Trigonal CuLi2InF6 from first principles

CuLi2InF6 was derived from NaLi2InF6 (R3) by replacing Na by Cu.

Method
r2SCAN: meta-GGA DFT (VASP), gave the structure
HSE06: hybrid DFT (VASP), relaxed for itself
PBEsol: plane-wave DFT (VASP), relaxed for itself
SevenNet-0: machine-learned potential, relaxed for itself

Computing times, on virtual CPUs of a shared AMD EPYC server
Method | k-points | One run
r2SCAN (VASP) | 8×8×8 | 5.3 min on 6 CPUs
PBEsol (VASP) | 8×8×8 | 2.8 min on 4 CPUs
HSE06 (VASP) | 3×3×3 | 7.5 min on 8 CPUs
SevenNet-0 | n/a | under 1 s on 1 CPU
One run is the wall time to compute the 10-atom cell from scratch, at fixed geometry with those k-points, plus any analysis of its bands, orbitals and charges, which differs between methods. Semilocal runs correct the energies, forces and stresses of HSE06 (VASP) for a coarse k-mesh, and a single run's time leaves them out.

A machine-learned potential finds that this structure, once disturbed, distorts and gains at least 17 meV per atom. The HSE06 k-mesh is coarse, which can put its gap about 0.05 eV off. The density of states is a broadened average over interpolated bands, and can be 20% or more from the value at the Fermi level itself.

Structure
The crystal is trigonal (R3). Its primitive cell in extended XYZ format, in Å:
10
Lattice="2.6268 1.5166 4.6419 -2.6268 1.5166 4.6419 0 -3.0332 4.6419" pbc="T T T"
Li 0 0 11.027
Li 0 0 3.98
F -0.906 1.657 7.733
F 1.888 -0.044 7.733
F -0.982 -1.613 7.733
F 0.944 -1.254 5.449
F -1.558 -0.191 5.449
F 0.614 1.445 5.449
Cu 0 0 0.21
In 0 0 6.893

Properties
Band gap (eV): r2SCAN gives 0.11, HSE06 gives 2.12, PBEsol gives 0.00
Formation energy (eV/atom): r2SCAN gives −2.589, HSE06 gives −2.492, PBEsol gives −2.324, SevenNet-0 gives −2.336
Volume per atom (Å³): r2SCAN gives 11.10, HSE06 gives 11.62, PBEsol gives 11.28, SevenNet-0 gives 11.86
Bulk modulus (GPa): SevenNet-0 gives 47
Density of states at E_F (states/eV per atom): PBEsol gives 0.85

Stability
At 0 K, SevenNet-0 finds no imaginary vibration in a supercell of 80 atoms.